Relaxed structures: TaS2

The amount of Hf in TaS2 was varied, by putting it in place of one Ta atom in cells of 72, 42 and 24 atoms. In each cell the atoms and the lattice relaxed.

Hf substituting for Ta in TaS2 (P63/mmc), 4.17% Hf, relaxed in r2SCAN+D3(BJ):
{"group": "P-62m", "cell": {"a": 11.537, "c": 12.101}, "sites": [["Hf", "1b", 0, 0, 0.5], ["S", "6i", 0, 0.1678, 0.1266], ["S", "6i", 0, 0.3282, 0.3729], ["S", "6i", 0, 0.6664, 0.1315], ["S", "6i", 0, 0.8265, 0.3728], ["S", "12l", 0.1655, 0.6617, 0.3705], ["S", "12l", 0.1655, 0.4986, 0.1265], ["Ta", "1a", 0, 0, 0], ["Ta", "2c", "1/3", "2/3", 0], ["Ta", "2d", "1/3", "2/3", 0.5], ["Ta", "3f", 0, 0.5053, 0], ["Ta", "3g", 0, 0.4985, 0.5], ["Ta", "6j", 0.161, 0.8279, 0], ["Ta", "6k", 0.1695, 0.8263, 0.5]]}

Hf substituting for Ta in TaS2 (P63/mmc), 4.17% Hf, relaxed in rVV10:
{"group": "P-62m", "cell": {"a": 11.676, "c": 12.139}, "sites": [["Hf", "1b", 0, 0, 0.5], ["S", "6i", 0, 0.1666, 0.1298], ["S", "6i", 0, 0.3291, 0.372], ["S", "6i", 0, 0.6661, 0.1297], ["S", "6i", 0, 0.827, 0.3705], ["S", "12l", 0.1661, 0.6625, 0.3688], ["S", "12l", 0.1667, 0.4996, 0.1294], ["Ta", "1a", 0, 0, 0], ["Ta", "2c", "1/3", "2/3", 0], ["Ta", "2d", "1/3", "2/3", 0.5], ["Ta", "3f", 0, 0.4999, 0], ["Ta", "3g", 0, 0.4997, 0.5], ["Ta", "6j", 0.1659, 0.8333, 0], ["Ta", "6k", 0.1675, 0.8262, 0.5]]}

Hf substituting for Ta in TaS2 (P63/mmc), 4.17% Hf, relaxed in r2SCAN+rVV10:
{"group": "P-62m", "cell": {"a": 11.549, "c": 12.157}, "sites": [["Hf", "1b", 0, 0, 0.5], ["S", "6i", 0, 0.1678, 0.1262], ["S", "6i", 0, 0.3283, 0.3733], ["S", "6i", 0, 0.6664, 0.1311], ["S", "6i", 0, 0.8265, 0.3732], ["S", "12l", 0.1655, 0.6617, 0.3709], ["S", "12l", 0.1655, 0.4986, 0.1261], ["Ta", "1a", 0, 0, 0], ["Ta", "2c", "1/3", "2/3", 0], ["Ta", "2d", "1/3", "2/3", 0.5], ["Ta", "3f", 0, 0.5053, 0], ["Ta", "3g", 0, 0.4986, 0.5], ["Ta", "6j", 0.161, 0.8279, 0], ["Ta", "6k", 0.1695, 0.8264, 0.5]]}

Hf substituting for Ta in TaS2 (P63/mmc), 4.17% Hf, relaxed in HSE06+D3(BJ):
{"group": "P-62m", "cell": {"a": 11.4, "c": 11.607}, "sites": [["Hf", "1b", 0, 0, 0.5], ["S", "6i", 0, 0.1681, 0.1317], ["S", "6i", 0, 0.3279, 0.367], ["S", "6i", 0, 0.6662, 0.1377], ["S", "6i", 0, 0.8259, 0.3683], ["S", "12l", 0.1649, 0.661, 0.3651], ["S", "12l", 0.1651, 0.498, 0.1314], ["Ta", "1a", 0, 0, 0], ["Ta", "2c", "1/3", "2/3", 0], ["Ta", "2d", "1/3", "2/3", 0.5], ["Ta", "3f", 0, 0.5062, 0], ["Ta", "3g", 0, 0.4979, 0.5], ["Ta", "6j", 0.16, 0.8271, 0], ["Ta", "6k", 0.1712, 0.8267, 0.5]]}

Hf substituting for Ta in TaS2 (P63/mmc), 7.14% Hf, relaxed in r2SCAN+D3(BJ):
{"group": "P-6", "cell": {"a": 8.823, "c": 12.114}, "sites": [["Hf", "1b", 0, 0, 0.5], ["S", "2h", "1/3", "2/3", 0.368], ["S", "2i", "2/3", "1/3", 0.1274], ["S", "6l", 0.0476, 0.8016, 0.3723], ["S", "6l", 0.0958, 0.6185, 0.1273], ["S", "6l", 0.2381, 0.0482, 0.1281], ["S", "6l", 0.467, 0.0943, 0.3721], ["Ta", "1a", 0, 0, 0], ["Ta", "3j", 0.1417, 0.4261, 0], ["Ta", "3j", 0.4279, 0.2854, 0], ["Ta", "3k", 0.1515, 0.4383, 0.5], ["Ta", "3k", 0.4392, 0.2946, 0.5]]}

Hf substituting for Ta in TaS2 (P63/mmc), 7.14% Hf, relaxed in rVV10:
{"group": "P-6", "cell": {"a": 8.935, "c": 12.145}, "sites": [["Hf", "1b", 0, 0, 0.5], ["S", "2h", "1/3", "2/3", 0.3667], ["S", "2i", "2/3", "1/3", 0.1294], ["S", "6l", 0.048, 0.802, 0.3705], ["S", "6l", 0.0954, 0.6188, 0.1292], ["S", "6l", 0.2381, 0.0479, 0.1294], ["S", "6l", 0.4685, 0.0947, 0.3705], ["Ta", "1a", 0, 0, 0], ["Ta", "3j", 0.1425, 0.4277, 0], ["Ta", "3j", 0.4285, 0.2857, 0], ["Ta", "3k", 0.1502, 0.437, 0.5], ["Ta", "3k", 0.4375, 0.2937, 0.5]]}

Hf substituting for Ta in TaS2 (P63/mmc), 7.14% Hf, relaxed in r2SCAN+rVV10:
{"group": "P-6", "cell": {"a": 8.833, "c": 12.176}, "sites": [["Hf", "1b", 0, 0, 0.5], ["S", "2h", "1/3", "2/3", 0.3685], ["S", "2i", "2/3", "1/3", 0.1265], ["S", "6l", 0.0476, 0.8016, 0.3728], ["S", "6l", 0.096, 0.6181, 0.1267], ["S", "6l", 0.2381, 0.0484, 0.1278], ["S", "6l", 0.4671, 0.0943, 0.3726], ["Ta", "1a", 0, 0, 0], ["Ta", "3j", 0.1413, 0.425, 0], ["Ta", "3j", 0.427, 0.285, 0], ["Ta", "3k", 0.1514, 0.4382, 0.5], ["Ta", "3k", 0.4394, 0.2945, 0.5]]}

Hf substituting for Ta in TaS2 (P63/mmc), 7.14% Hf, relaxed in HSE06+D3(BJ):
{"group": "P-6", "cell": {"a": 8.724, "c": 11.632}, "sites": [["Hf", "1b", 0, 0, 0.5], ["S", "2h", "1/3", "2/3", 0.3625], ["S", "2i", "2/3", "1/3", 0.1284], ["S", "6l", 0.0477, 0.8015, 0.3672], ["S", "6l", 0.0966, 0.6132, 0.1321], ["S", "6l", 0.2373, 0.0485, 0.135], ["S", "6l", 0.4663, 0.0942, 0.3669], ["Ta", "1a", 0, 0, 0], ["Ta", "3j", 0.1419, 0.4183, 0], ["Ta", "3j", 0.4186, 0.2822, 0], ["Ta", "3k", 0.1523, 0.4386, 0.5], ["Ta", "3k", 0.4407, 0.2945, 0.5]]}

Hf substituting for Ta in TaS2 (P63/mmc), 12.5% Hf, relaxed in r2SCAN+D3(BJ):
{"group": "P-6m2", "cell": {"a": 6.69, "c": 12.122}, "sites": [["Hf", "1a", 0, 0, 0], ["S", "2h", "1/3", "2/3", 0.3764], ["S", "2i", "2/3", "1/3", 0.1231], ["S", "6n", 0.1691, 0.3382, 0.1308], ["S", "6n", 0.3304, 0.1652, 0.3715], ["Ta", "1b", 0, 0, 0.5], ["Ta", "3j", 0.0166, 0.5083, 0], ["Ta", "3k", 0.5058, 0.0116, 0.5]]}

Hf substituting for Ta in TaS2 (P63/mmc), 12.5% Hf, relaxed in rVV10:
{"group": "P-6m2", "cell": {"a": 6.769, "c": 12.154}, "sites": [["Hf", "1a", 0, 0, 0], ["S", "2h", "1/3", "2/3", 0.3716], ["S", "2i", "2/3", "1/3", 0.1253], ["S", "6n", 0.1693, 0.3385, 0.1323], ["S", "6n", 0.3331, 0.1665, 0.3707], ["Ta", "1b", 0, 0, 0.5], ["Ta", "3j", 0.0143, 0.5071, 0], ["Ta", "3k", 0.5008, 0.0016, 0.5]]}

Hf substituting for Ta in TaS2 (P63/mmc), 12.5% Hf, relaxed in r2SCAN+rVV10:
{"group": "P-6m2", "cell": {"a": 6.697, "c": 12.176}, "sites": [["Hf", "1a", 0, 0, 0], ["S", "2h", "1/3", "2/3", 0.3768], ["S", "2i", "2/3", "1/3", 0.1227], ["S", "6n", 0.1691, 0.3382, 0.1303], ["S", "6n", 0.3304, 0.1652, 0.372], ["Ta", "1b", 0, 0, 0.5], ["Ta", "3j", 0.0166, 0.5083, 0], ["Ta", "3k", 0.5058, 0.0115, 0.5]]}

Hf substituting for Ta in TaS2 (P63/mmc), 12.5% Hf, relaxed in HSE06+D3(BJ):
{"group": "P-6m2", "cell": {"a": 6.61, "c": 11.631}, "sites": [["Hf", "1a", 0, 0, 0], ["S", "2h", "1/3", "2/3", 0.3721], ["S", "2i", "2/3", "1/3", 0.128], ["S", "6n", 0.1693, 0.3387, 0.1364], ["S", "6n", 0.3293, 0.1646, 0.366], ["Ta", "1b", 0, 0, 0.5], ["Ta", "3j", 0.0168, 0.5084, 0], ["Ta", "3k", 0.5066, 0.0131, 0.5]]}
